Computed properties of Li12Sb3As (Pm-3m)

This crystal was built from Li3Sb (Fm-3m) by replacing 25% of the Sb by As in an ordered pattern.

We optimised the atoms and lattice with plane-wave PBEsol in VASP, keeping the symmetry. We then ran the hybrid HSE06 (VASP) on the result. For comparison we relaxed it with the machine-learned potential PET-OMat-S+D3(BJ).

Computing times, on virtual CPUs of a shared AMD EPYC server
Method | k-points | One run
PBEsol (VASP) | 4×4×4 | 58 s on 1 CPU
r2SCAN (VASP) | 4×4×4 | 2.7 min on 1 CPU
M08-SO (VASP) | 2×2×2 | 9 min on 1 CPU
HSE06 (VASP) | 2×2×2 | 5.6 min on 1 CPU
PET-OMat-S+D3(BJ) | n/a | under 1 s on 1 CPU
One run is the wall time to compute the 16-atom cell from scratch, at fixed geometry with those k-points, plus any analysis of its bands, orbitals and charges, which differs between methods.

Spin-orbit coupling is left out of the properties listed below, though the crystal holds Sb.

Band gap (eV): PBEsol gives 0.76, HSE06 gives 1.27
Formation energy (eV/atom): PBEsol gives −0.659, PET-OMat-S+D3(BJ) gives −0.717
Volume per atom (Å³): PBEsol gives 16.34, PET-OMat-S+D3(BJ) gives 15.31
Bulk modulus (GPa): PBEsol gives 36, PET-OMat-S+D3(BJ) gives 39

In PBEsol the gap is nearly direct in this ordered cell; the valence edge is mainly Sb p and As p; the conduction edge is mainly Li s and As s. M08-SO typically makes a semiconductor's gap 1.7 eV too wide. The hybrid M08-SO in the program VASP disagrees on the band gap, giving 3.55 eV.

At 0 K, PBEsol finds no imaginary vibration at the zone centre. Its PBEsol energy of mixing from Li3Sb and Li3As in the Fm-3m structure is +7 meV/atom.

The crystal is cubic (Pm-3m). Its primitive cell in extended XYZ format, in Å:
16
Lattice="0 0 6.3938 6.3938 0 0 0 6.3938 0" pbc="T T T"
Li 0 0 0
Li 3.197 3.197 0
Li 0 3.197 3.197
Li 3.197 0 3.197
Li 1.644 1.644 1.644
Li 4.75 4.75 1.644
Li 1.644 4.75 4.75
Li 4.75 1.644 4.75
Li 4.75 4.75 4.75
Li 1.644 1.644 4.75
Li 4.75 1.644 1.644
Li 1.644 4.75 1.644
As 3.197 3.197 3.197
Sb 0 0 3.197
Sb 3.197 0 0
Sb 0 3.197 0